Relaxed structures: Ga2AlN2As

In Ga2AlN2As, one Al atom in 5 was replaced by Mg or In. All runs used one cell of 30 atoms, in which the atoms and the lattice relaxed.

Ga2AlN2As (Imm2), relaxed in PBEsol:
{"group": "Imm2", "cell": {"a": 3.431, "b": 3.456, "c": 14.504}, "sites": [["Al", "2a", 0, 0, 0.3623], ["As", "2b", 0, 0.5, 0.2512], ["Ga", "2a", 0, 0, 0.6415], ["Ga", "2a", 0, 0, 0.9991], ["N", "2b", 0, 0.5, 0.5683], ["N", "2b", 0, 0.5, 0.9275]]}

Ga2AlN2As (Imm2), relaxed in r2SCAN+D4:
{"group": "Imm2", "cell": {"a": 3.435, "b": 3.463, "c": 14.319}, "sites": [["Al", "2a", 0, 0, 0.3618], ["As", "2b", 0, 0.5, 0.2514], ["Ga", "2a", 0, 0, 0.6422], ["Ga", "2a", 0, 0, 0.9991], ["N", "2b", 0, 0.5, 0.5681], ["N", "2b", 0, 0.5, 0.9274]]}

Mg substituting for Al in Ga2AlN2As (Imm2), 1 in 5, relaxed in r2SCAN:
30
Lattice="6.9624 -3.3622 0 -3.4807 -6.723 0 -5.2215 -1.6804 -7.384" pbc="T T T"
Ga -1.676 -8.414 -7.375
Ga -5.221 -5.042 -7.38
Ga -1.804 -5.032 -7.375
N -1.538 -10.086 -6.367
N -1.942 -3.36 -6.367
N -5.184 -6.735 -6.288
N -1.74 -6.723 -6.283
N -5.259 -3.349 -6.288
Mg 0 -3.362 -5.598
Al -3.464 -6.792 -5.352
Al -0.016 -6.654 -5.352
Al 0.063 -10.075 -5.35
Al -3.543 -3.371 -5.35
As 0.013 -8.345 -3.674
As -3.493 -5.101 -3.674
As -3.489 -8.506 -3.638
As 3.481 -5.043 -3.649
As 0.009 -4.94 -3.638
Ga -1.739 -8.415 -2.113
Ga 1.741 -8.404 -2.077
Ga 1.735 -5.075 -2.078
Ga -1.741 -5.032 -2.113
Ga -1.734 -1.648 -2.078
N -1.74 -6.723 -1.052
N 1.756 -6.75 -0.95
N 1.718 -3.384 -1.014
N -1.718 -3.339 -1.014
N 5.207 -3.336 -0.95
Ga -3.431 -6.708 -0.007
Ga -0.049 -6.738 -0.007

Mg substituting for Al in Ga2AlN2As (Imm2), 1 in 5, relaxed in PBEsol (doubtful: this method may have relaxed the cell to another structure than the given one):
30
Lattice="6.9565 -3.2859 0 -3.4725 -6.5596 0 -5.2145 -1.6369 -7.5444" pbc="T T T"
Ga -1.649 -8.206 -7.536
Ga -5.212 -4.918 -7.535
Ga -1.818 -4.916 -7.536
N -1.493 -9.841 -6.484
N -1.975 -3.281 -6.484
N -5.188 -6.572 -6.403
N -1.734 -6.561 -6.408
N -5.237 -3.264 -6.403
Mg 0.002 -3.281 -5.945
Al -3.46 -6.749 -5.533
Al -0.008 -6.373 -5.533
Al 0.074 -9.767 -5.416
Al -3.542 -3.355 -5.416
As -3.476 -8.54 -3.686
As 0.03 -7.938 -3.743
As -3.497 -5.183 -3.743
As 3.481 -4.924 -3.717
As 0.008 -4.581 -3.686
Ga -1.705 -8.218 -2.158
Ga -1.763 -4.904 -2.158
Ga 1.744 -8.204 -2.119
Ga 1.749 -4.954 -2.102
Ga -1.745 -1.608 -2.102
N -1.734 -6.561 -1.097
N 1.753 -6.592 -0.958
N -1.722 -3.264 -1.034
N 1.727 -3.298 -1.034
N 5.208 -3.256 -0.958
Ga -3.385 -6.554 -0.003
Ga -0.083 -6.568 -0.003

Mg substituting for Al in Ga2AlN2As (Imm2), 1 in 5, relaxed in r2SCAN+D4:
30
Lattice="6.9418 -3.3493 0 -3.47 -6.6964 0 -5.2059 -1.6736 -7.357" pbc="T T T"
Ga -5.206 -5.022 -7.352
Ga -1.669 -8.38 -7.349
Ga -1.8 -5.013 -7.349
N -1.533 -10.045 -6.342
N -5.168 -6.709 -6.263
N -1.735 -6.697 -6.259
N -5.243 -3.335 -6.263
N -1.936 -3.348 -6.342
Mg 0 -3.348 -5.589
Al 0.064 -10.035 -5.329
Al -3.454 -6.767 -5.333
Al -0.016 -6.626 -5.333
Al -3.533 -3.359 -5.329
As 0.014 -8.311 -3.659
As -3.483 -5.083 -3.659
As -3.479 -8.478 -3.629
As 3.471 -5.023 -3.633
As 0.01 -4.915 -3.629
Ga -1.735 -8.383 -2.107
Ga 1.736 -8.371 -2.067
Ga 1.728 -5.056 -2.07
Ga -1.734 -5.011 -2.107
Ga -1.727 -1.64 -2.07
N -1.735 -6.697 -1.05
N 1.712 -3.371 -1.01
N -1.711 -3.325 -1.01
N 1.75 -6.724 -0.943
N 5.192 -3.322 -0.943
Ga -3.419 -6.682 -0.007
Ga -0.05 -6.711 -0.007

In substituting for Al in Ga2AlN2As (Imm2), 1 in 5, relaxed in r2SCAN:
30
Lattice="6.959 -3.4729 0 -3.4787 -6.9443 0 -5.2188 -1.7357 -7.2708" pbc="T T T"
Ga -1.713 -8.697 -7.268
Ga -1.765 -5.192 -7.268
N -1.559 -10.426 -6.294
N -1.919 -3.463 -6.294
N -5.17 -6.947 -6.23
N -1.739 -6.944 -6.22
N -5.267 -3.469 -6.23
Al 0.085 -10.439 -5.286
Al -0.02 -6.98 -5.285
Al -3.458 -6.909 -5.285
Al -3.563 -3.45 -5.286
In 0 -3.472 -5.14
As 0.006 -8.728 -3.665
As -3.484 -5.161 -3.665
As 3.48 -5.209 -3.651
As -3.478 -8.501 -3.538
As 0 -5.387 -3.538
Ga -1.703 -8.689 -2.057
Ga 1.74 -8.681 -2.079
Ga -1.775 -5.2 -2.057
Ga 1.769 -5.228 -2.043
Ga -1.769 -1.717 -2.043
N 1.76 -6.971 -0.97
N -1.739 -6.944 -1.008
N -1.73 -3.455 -1.005
N 1.73 -3.49 -1.005
N 5.199 -3.447 -0.97
Ga -3.468 -6.94 -0.015
Ga -0.01 -6.949 -0.015
Ga 0 -3.472 -0.016

In substituting for Al in Ga2AlN2As (Imm2), 1 in 5, relaxed in PBEsol:
30
Lattice="6.9518 -3.4505 0 -3.4752 -6.8998 0 -5.2135 -1.7247 -7.3134" pbc="T T T"
Ga -1.716 -8.644 -7.31
Ga -1.759 -5.156 -7.31
N -1.567 -10.361 -6.327
N -5.162 -6.901 -6.272
N -1.737 -6.9 -6.262
N -5.264 -3.448 -6.272
N -1.908 -3.439 -6.327
Al 0.086 -10.376 -5.333
Al -3.453 -6.857 -5.332
Al -0.022 -6.943 -5.332
Al -3.561 -3.424 -5.333
In 0 -3.45 -5.153
As 0.003 -8.682 -3.682
As 3.476 -5.175 -3.668
As -3.478 -5.118 -3.682
As -3.473 -8.422 -3.549
As -0.001 -5.378 -3.549
Ga -1.7 -8.632 -2.06
Ga 1.739 -8.625 -2.088
Ga -1.774 -5.168 -2.06
Ga 1.769 -5.193 -2.05
Ga -1.768 -1.707 -2.05
N -1.737 -6.9 -1.009
N 1.759 -6.925 -0.981
N 1.73 -3.466 -1.011
N -1.73 -3.434 -1.011
N 5.193 -3.425 -0.981
Ga -3.471 -6.895 -0.015
Ga -0.004 -6.905 -0.015
Ga 0 -3.45 -0.019

In substituting for Al in Ga2AlN2As (Imm2), 1 in 5, relaxed in r2SCAN+D4:
30
Lattice="6.9397 -3.4614 0 -3.469 -6.9213 0 -5.2043 -1.7299 -7.2393" pbc="T T T"
Ga -1.708 -8.668 -7.236
Ga -1.76 -5.175 -7.236
N -1.556 -10.392 -6.268
N -1.913 -3.451 -6.268
N -5.156 -6.924 -6.204
N -1.734 -6.921 -6.194
N -5.252 -3.457 -6.204
Al 0.085 -10.405 -5.265
Al -0.02 -6.958 -5.264
Al -3.448 -6.885 -5.264
Al -3.553 -3.438 -5.265
In 0 -3.461 -5.12
As 0.006 -8.7 -3.65
As 3.47 -5.192 -3.635
As -3.474 -5.143 -3.65
As -3.467 -8.472 -3.522
As -0.001 -5.371 -3.522
Ga 1.736 -8.652 -2.069
Ga -1.697 -8.661 -2.045
Ga -1.771 -5.182 -2.045
Ga 1.765 -5.211 -2.033
Ga -1.764 -1.711 -2.033
N -1.734 -6.921 -1.003
N 1.756 -6.948 -0.965
N 1.726 -3.479 -1
N -1.725 -3.443 -1
N 5.185 -3.435 -0.965
Ga -3.459 -6.918 -0.015
Ga -0.009 -6.925 -0.015
Ga 0 -3.461 -0.016
